Crystal record: MnFeCoNi (P4mm)

This crystal was modelled from MnFePdNi (P4mm; itself made from NiFe by substitution) by replacing Pd by Co.

PBEsol: plane-wave DFT (VASP), gave the structure
PET-OMat-S: machine-learned potential, relaxed for itself
r2SCAN: meta-GGA DFT (Quantum ESPRESSO), at the PBEsol geometry

Computing times, on virtual CPUs of a shared server
Method | k-points | One run
PBEsol (VASP) | 14×14×5 | not given
r2SCAN (Quantum ESPRESSO) | 14×14×5 | 6 min on 8 CPUs
PET-OMat-S | n/a | under 1 s on 1 CPU
One run is the wall time to compute the 4-atom cell from scratch, at fixed geometry with those k-points, plus any analysis of its bands, orbitals and charges, which differs between methods.

The density of states is a broadened average over interpolated bands, and can be 20% or more from the value at the Fermi level itself. The formation energy's elemental references include antiferromagnetic fcc Mn. The Fermi velocity is from interpolated bands, which at times puts it 10 to 20% too low. Bulk MnFeCoNi was computed with parallel spins. At its relaxed geometry under PBEsol, the lower of two antiparallel starts ends within 15 meV per magnetic atom, so the true order is left open.

Property | PBEsol | PET-OMat-S | r2SCAN
Formation energy (eV/atom) | 0.003 | 0.007 | n/a
Spin moment per atom (μB) | 0.89 | n/a | 2.12
Volume per atom (Å³) | 10.35 | 10.84 | n/a
Bulk modulus (GPa) | n/a | 80 | n/a
Density of states at E_F (states/eV per atom) | 1.07 | n/a | 0.72
Highest phonon at Γ (cm⁻¹) | 293 | 276 | n/a
Mean Fermi velocity (10⁵ m/s) | 2.6 | n/a | 3.5

It has no band gap in PBEsol, and the states at the Fermi level are mainly Mn d, Co d and Fe d.

A sample of this composition has been made, with a cell that fits Fm-3m (quoted by Kitagawa, 2022).

At 0 K, PBEsol finds no imaginary vibration at the zone centre.

Tetragonal, P4mm (No. 99), with a = 2.432 Å, c = 6.996 Å
Mn 1a (0, 0, 0.007)
Fe 1a (0, 0, 0.496)
Ni 1b (1/2, 1/2, 0.754)
Co 1b (1/2, 1/2, 0.242)